Relaxed structures: Pt6Au5Zn

Biaxial strain was applied to Pt6Au5Zn in the (10-10) plane. Positive strain is tensile. The atoms and the rest of the lattice relaxed, so that the only stress is the imposed one.

Pt6Au5Zn (P-6m2), -1.6% biaxial strain in the (10-10) plane, relaxed in PBEsol (VASP):
{"group": "Amm2", "cell": {"a": 27.571, "b": 2.741, "c": 4.902}, "sites": [["Au", "2b", 0.5, 0, 0.9959], ["Au", "4c", 0.1597, 0, 0.997], ["Au", "4c", 0.3299, 0, 0.9965], ["Pt", "4c", 0.0734, 0, 0.6684], ["Pt", "4c", 0.2448, 0, 0.6718], ["Pt", "4c", 0.4149, 0, 0.6704], ["Zn", "2a", 0, 0, 0.9958]]}

Pt6Au5Zn (P-6m2), -0.8% biaxial strain in the (10-10) plane, relaxed in PBEsol (VASP):
{"group": "Amm2", "cell": {"a": 27.795, "b": 2.763, "c": 4.862}, "sites": [["Au", "2b", 0.5, 0, 0.9984], ["Au", "4c", 0.1597, 0, 0.9986], ["Au", "4c", 0.3299, 0, 0.9988], ["Pt", "4c", 0.0733, 0, 0.6667], ["Pt", "4c", 0.2448, 0, 0.6694], ["Pt", "4c", 0.4149, 0, 0.6688], ["Zn", "2a", 0, 0, 0.997]]}

Pt6Au5Zn (P-6m2), +0.8% biaxial strain in the (10-10) plane, relaxed in PBEsol (VASP):
{"group": "Amm2", "cell": {"a": 28.243, "b": 2.807, "c": 4.788}, "sites": [["Au", "2b", 0.5, 0, 0.9974], ["Au", "4c", 0.1596, 0, 0.9992], ["Au", "4c", 0.3298, 0, 0.9986], ["Pt", "4c", 0.073, 0, 0.3337], ["Pt", "4c", 0.2447, 0, 0.3366], ["Pt", "4c", 0.4149, 0, 0.3345], ["Zn", "2a", 0, 0, 0.9974]]}

Pt6Au5Zn (P-6m2), +1.6% biaxial strain in the (10-10) plane, relaxed in PBEsol (VASP):
{"group": "Amm2", "cell": {"a": 28.467, "b": 2.83, "c": 4.755}, "sites": [["Au", "2b", 0.5, 0, 0.9948], ["Au", "4c", 0.1595, 0, 0.9985], ["Au", "4c", 0.3298, 0, 0.9965], ["Pt", "4c", 0.0728, 0, 0.3344], ["Pt", "4c", 0.2447, 0, 0.3391], ["Pt", "4c", 0.4149, 0, 0.3364], ["Zn", "2a", 0, 0, 0.9955]]}

Pt6Au5Zn (P-6m2), +1.6% biaxial strain in the (10-10) plane, other dimensions held, relaxed in PBEsol (VASP):
{"group": "Amm2", "cell": {"a": 28.467, "b": 2.83, "c": 4.824}, "sites": [["Au", "2b", 0.5, 0, 0.9981], ["Au", "4c", 0.1596, 0, 0.9996], ["Au", "4c", 0.3299, 0, 0.9986], ["Pt", "4c", 0.0728, 0, 0.3335], ["Pt", "4c", 0.2447, 0, 0.3361], ["Pt", "4c", 0.4149, 0, 0.3344], ["Zn", "2a", 0, 0, 0.9972]]}
